Relaxed structures: TaMoS2Se2

One point defect at a time was put into TaMoS2Se2: S vacancy; Se-on-S antisite; Se vacancy. The perfect cell has 24 atoms. Its lattice was held, and the atoms relaxed.

A neutral S vacancy in TaMoS2Se2 (P-6m2), 24-atom cell, relaxed in PBE+D3(BJ) (VASP):
{"group": "P3m1", "cell": {"a": 6.57, "c": 12.358}, "sites": [["Mo", "1c", "2/3", "1/3", 0.5013], ["Mo", "3d", 0.1661, 0.3322, 0.4993], ["S", "1b", "1/3", "2/3", 0.6165], ["S", "3d", 0.3267, 0.1634, 0.6233], ["S", "3d", 0.3367, 0.1683, 0.3778], ["Se", "1c", "2/3", "1/3", 0.1414], ["Se", "1c", "2/3", "1/3", 0.8595], ["Se", "3d", 0.1665, 0.333, 0.1406], ["Se", "3d", 0.1667, 0.3335, 0.8603], ["Ta", "1b", "1/3", "2/3", 0.0005], ["Ta", "3d", 0.3345, 0.1672, 0.0001]]}

A neutral Se-on-S antisite in TaMoS2Se2 (P-6m2), 24-atom cell, relaxed in PBE+D3(BJ) (VASP):
{"group": "P3m1", "cell": {"a": 6.57, "c": 12.358}, "sites": [["Mo", "1b", "1/3", "2/3", 0.5018], ["Mo", "3d", 0.3369, 0.1684, 0.5021], ["S", "1a", 0, 0, 0.6227], ["S", "3d", 0.0007, 0.5004, 0.6254], ["S", "3d", 0.5002, 0.0003, 0.3789], ["Se", "1a", 0, 0, 0.3662], ["Se", "1b", "1/3", "2/3", 0.1397], ["Se", "1b", "1/3", "2/3", 0.8589], ["Se", "3d", 0.3332, 0.1666, 0.8591], ["Se", "3d", 0.3339, 0.167, 0.1392], ["Ta", "1a", 0, 0, 0.9993], ["Ta", "3d", 0.0006, 0.5003, 0.9991]]}

A neutral Se vacancy in TaMoS2Se2 (P-6m2), 24-atom cell, relaxed in PBE+D3(BJ) (VASP):
{"group": "P3m1", "cell": {"a": 6.57, "c": 12.358}, "sites": [["Mo", "1a", 0, 0, 0.5005], ["Mo", "3d", 0.5, 0.0001, 0.5], ["S", "1c", "2/3", "1/3", 0.3768], ["S", "1c", "2/3", "1/3", 0.6233], ["S", "3d", 0.1663, 0.3327, 0.377], ["S", "3d", 0.167, 0.3341, 0.6232], ["Se", "1a", 0, 0, 0.8491], ["Se", "3d", 0.0024, 0.5012, 0.1386], ["Se", "3d", 0.0052, 0.5026, 0.8639], ["Ta", "1c", "2/3", "1/3", 0.9995], ["Ta", "3d", 0.1557, 0.3114, 0.0008]]}
